Relaxed structures: Ag2ZnSiS4

In Ag2ZnSiS4, one Ag atom in 8 (site 1 of 2) was replaced by Mg, Cd or Pb. All runs used one cell of 32 atoms, in which the atoms and the lattice relaxed.

Mg substituting for Ag (site 1 of 2) in Ag2ZnSiS4 (Pc), 1 in 8, relaxed in r2SCAN:
32
Lattice="6.4252 6.5755 -0.0039 -6.4409 6.5907 0.002 -6.375 0.0064 7.9603" pbc="T T T"
Mg -0.079 1.065 0.028
Si -3.275 5.364 0.026
Si 3.206 5.405 0.03
Ag -0.016 7.643 0.025
S -1.133 5.325 0.124
S -1.054 11.951 0.165
S -4.078 4.515 1.814
S 2.399 4.516 1.787
Ag -3.104 2.136 2.01
Zn 0.042 4.529 1.973
Ag -3.158 8.679 1.967
Zn 0.021 11.049 2.081
S -0.586 2.222 2.189
S -0.651 8.807 2.249
S -7.063 5.703 3.946
S -0.603 5.706 3.894
Ag -3.144 5.611 3.959
Si -6.433 7.758 4.038
Si 0.027 7.755 3.999
Ag -3.18 12.16 3.988
S -4.265 1.315 4.117
S -4.29 7.897 4.12
S -7.299 8.641 5.801
S -0.826 8.608 5.818
Zn -3.192 2.1 6.037
Ag -6.289 4.449 6.039
Zn -3.2 8.662 6.026
Ag -6.355 11.011 5.998
S -3.762 4.383 6.211
S -3.837 10.92 6.202
S -10.411 7.427 7.875
S -3.84 7.438 7.904

Mg substituting for Ag (site 1 of 2) in Ag2ZnSiS4 (Pc), 1 in 8, relaxed in PBEsol:
32
Lattice="6.3761 6.538 -0.0073 -6.3901 6.5516 0.0097 -6.3324 0.0082 7.8427" pbc="T T T"
Mg -0.073 1.055 0.028
Si -3.244 5.33 0.033
Si 3.165 5.372 0.024
Ag -0.006 7.547 0.014
S -1.094 5.286 0.113
S -1.039 11.871 0.149
S -4.035 4.467 1.828
S 2.376 4.474 1.797
Ag -3.135 8.66 1.95
Ag -3.081 2.132 1.964
Zn 0.037 4.506 1.977
Zn 0.02 10.978 2.053
S -0.614 2.222 2.166
S -0.662 8.748 2.152
Ag -3.129 5.58 3.913
S -7.038 5.656 3.912
S -0.639 5.661 3.87
Si 0.021 7.711 3.92
Ag -3.152 12.111 3.925
S -4.209 1.29 4.03
Si -6.378 7.709 3.999
S -4.227 7.829 4.043
S -0.823 8.603 5.73
S -7.222 8.623 5.762
Zn -3.159 2.092 5.937
Ag -6.248 4.412 5.947
Zn -3.177 8.627 5.94
Ag -6.298 10.957 5.928
S -3.772 4.353 6.081
S -3.825 10.872 6.073
S -10.309 7.401 7.787
S -3.84 7.414 7.801

Cd substituting for Ag (site 1 of 2) in Ag2ZnSiS4 (Pc), 1 in 8, relaxed in r2SCAN:
32
Lattice="6.3749 6.4383 0.0259 -6.4782 6.5387 0.0179 -6.36 0.0759 8.0878" pbc="T T T"
Ag -0.043 7.338 0.029
Si -3.26 5.282 0.055
Si 3.209 5.295 0.057
S -1.128 5.023 0.16
S -1.122 11.846 0.206
S 2.376 4.434 1.831
S -4.12 4.479 1.836
Ag -3.198 2.072 2.047
Zn 0.035 4.44 2.097
Ag -3.182 8.559 2.091
Zn -0.085 10.948 2.107
S -0.655 8.653 2.192
S -0.715 2.227 2.476
S -7.105 5.643 4.036
Ag -3.193 5.556 3.985
S -0.653 5.622 3.974
Si -0.068 7.677 4.011
Ag -3.276 12.055 4.072
S -4.313 1.373 4.221
Si -6.504 7.692 4.202
S -4.37 7.822 4.225
S -0.999 8.59 5.684
S -7.308 8.528 5.998
Ag -6.22 4.438 6.142
Zn -3.309 8.595 6.125
Zn -3.173 2.08 6.151
Ag -6.446 10.966 6.165
S -3.723 4.366 6.339
S -3.913 10.845 6.368
S -3.855 7.389 8.039
Cd -6.385 1.532 8.081
S -10.28 7.409 8.058

Cd substituting for Ag (site 1 of 2) in Ag2ZnSiS4 (Pc), 1 in 8, relaxed in PBEsol:
32
Lattice="6.328 6.4173 0.0156 -6.4241 6.511 0.014 -6.314 0.0642 7.9368" pbc="T T T"
Si -3.23 5.276 0.047
Si 3.174 5.282 0.046
S -1.089 5.01 0.132
S -1.092 11.798 0.167
S -4.077 4.448 1.835
S 2.376 4.402 1.833
Ag -3.169 2.101 2.012
Ag -3.149 8.553 2.037
Zn 0.05 4.426 2.06
S -0.668 8.608 2.104
Zn -0.077 10.884 2.058
S -0.723 2.223 2.386
Ag -3.163 5.552 3.91
S -0.674 5.578 3.926
Si -0.066 7.633 3.927
S -7.072 5.604 3.97
Ag -3.237 12.012 3.996
S -4.255 1.329 4.118
Si -6.452 7.654 4.117
S -4.309 7.771 4.112
S -0.97 8.579 5.614
S -7.239 8.515 5.919
Zn -3.15 2.079 6.03
Ag -6.173 4.412 6.005
Zn -3.279 8.562 6.008
Ag -6.38 10.892 6.04
S -3.72 4.349 6.167
S -3.896 10.802 6.194
Cd -6.35 1.44 7.936
S -10.231 7.396 7.919
S -3.852 7.368 7.908
Ag -6.351 7.341 7.951

Cd substituting for Ag (site 1 of 2) in Ag2ZnSiS4 (Pc), 1 in 8, relaxed in HSE06:
32
Lattice="6.398 6.5045 0.0108 -6.4885 6.5929 0.01 -6.3812 0.0558 8.1216" pbc="T T T"
Cd -0.021 1.407 0.012
Si -3.258 5.326 0.044
Si 3.214 5.342 0.044
Ag -0.049 7.416 0.026
S -1.129 5.08 0.144
S -1.127 11.938 0.179
S -4.112 4.526 1.828
S 2.395 4.487 1.823
Ag -3.215 2.108 2.042
Zn 0.036 4.476 2.092
Ag -3.198 8.656 2.07
Zn -0.07 11.043 2.093
S -0.652 8.735 2.212
S -0.71 2.244 2.486
Ag -3.202 5.602 4.019
S -7.115 5.714 4.036
S -0.648 5.692 3.975
Si -0.057 7.744 4.017
Ag -3.276 12.159 4.093
S -4.325 1.369 4.222
Si -6.509 7.759 4.204
S -4.375 7.884 4.221
S -0.967 8.645 5.712
S -7.311 8.592 5.998
Ag -6.266 4.463 6.134
Zn -3.303 8.651 6.14
Zn -3.185 2.084 6.169
Ag -6.46 11.046 6.154
S -3.748 4.383 6.372
S -3.912 10.92 6.388
S -10.296 7.433 8.075
S -3.862 7.417 8.058

Pb substituting for Ag (site 1 of 2) in Ag2ZnSiS4 (Pc), 1 in 8, relaxed in r2SCAN:
32
Lattice="6.3987 6.5077 0.0636 -6.4312 6.5398 -0.0152 -6.3039 0.0447 8.0917" pbc="T T T"
Si -3.238 5.235 0.047
Pb -0.328 1.804 0.064
Si 3.264 5.286 0.08
Ag -0.005 7.19 0.053
S -1.074 4.874 0.176
S -1.03 11.88 0.192
Ag -3.131 2.018 1.883
S -4.066 4.439 1.852
S 2.47 4.455 1.891
Ag -3.116 8.526 2.005
S -0.564 8.67 2.133
Zn -0.006 10.976 2.093
Zn 0.155 4.564 2.174
S -0.793 2.47 2.814
Ag -3.128 5.528 3.993
S -7.05 5.696 3.966
S -0.581 5.736 4.032
Si 0.037 7.78 3.993
S -4.235 1.398 4.173
S -4.276 7.817 4.196
Ag -3.204 12.1 4.169
Si -6.407 7.721 4.252
S -0.96 8.858 5.505
Ag -6.062 4.622 6.054
S -7.197 8.456 6.097
Zn -3.218 8.589 6.101
Ag -6.377 10.92 6.13
Zn -3.132 1.993 6.181
S -3.603 4.309 6.37
S -3.828 10.827 6.403
S -10.231 7.317 8.036
S -3.782 7.335 8.001

Pb substituting for Ag (site 1 of 2) in Ag2ZnSiS4 (Pc), 1 in 8, relaxed in PBEsol:
32
Lattice="6.3412 6.4448 0.0515 -6.3865 6.4896 -0.0135 -6.2616 0.0446 7.969" pbc="T T T"
Si -3.233 5.22 0.041
Pb -0.338 1.776 0.051
Si 3.234 5.241 0.07
S -1.062 4.825 0.168
S -1.009 11.785 0.176
Ag -3.112 2.044 1.873
S -4.045 4.398 1.855
S 2.465 4.393 1.893
Ag -3.095 8.47 1.967
S -0.592 8.55 2.034
Zn 0.165 4.518 2.143
Zn -0.031 10.843 2.068
S -0.815 2.445 2.763
Ag -3.098 5.525 3.901
S -7.016 5.607 3.947
Si 0.015 7.684 3.911
S -0.609 5.64 4.004
S -4.189 1.354 4.084
S -4.233 7.746 4.105
Ag -3.173 12.008 4.086
Si -6.369 7.639 4.195
S -0.969 8.835 5.382
Ag -6.012 4.567 6.007
S -7.15 8.402 6.041
Zn -3.2 8.533 6.004
Zn -3.119 1.992 6.076
Ag -6.336 10.8 6.06
S -3.588 4.296 6.211
S -3.838 10.756 6.246
S -10.217 7.307 7.926
S -3.763 7.303 7.903
Ag -6.243 7.119 7.983

Pb substituting for Ag (site 1 of 2) in Ag2ZnSiS4 (Pc), 1 in 8, relaxed in HSE06:
32
Lattice="6.4249 6.5539 0.0505 -6.4344 6.5635 -0.005 -6.3335 0.0317 8.1528" pbc="T T T"
Si -3.229 5.256 0.047
Pb -0.349 1.837 0.057
Si 3.274 5.319 0.071
Ag -0.012 7.253 0.053
S -1.067 4.904 0.172
S -1.026 11.953 0.191
Ag -3.16 2.036 1.914
S -4.059 4.464 1.851
S 2.491 4.488 1.884
Ag -3.134 8.57 2.018
Zn 0.01 11.036 2.095
Zn 0.163 4.572 2.188
S -0.557 8.713 2.161
S -0.784 2.464 2.821
Ag -3.118 5.571 4.008
S -7.042 5.724 4.003
Si 0.046 7.813 4.011
S -0.564 5.768 4.051
S -4.256 1.389 4.206
S -4.28 7.855 4.24
Ag -3.176 12.168 4.195
Si -6.409 7.75 4.284
S -0.95 8.881 5.53
Ag -6.096 4.589 6.095
S -7.206 8.487 6.123
Zn -3.156 1.999 6.235
Zn -3.219 8.622 6.169
Ag -6.383 10.964 6.199
S -3.619 4.331 6.425
S -3.816 10.881 6.456
S -10.258 7.32 8.101
S -3.802 7.35 8.069
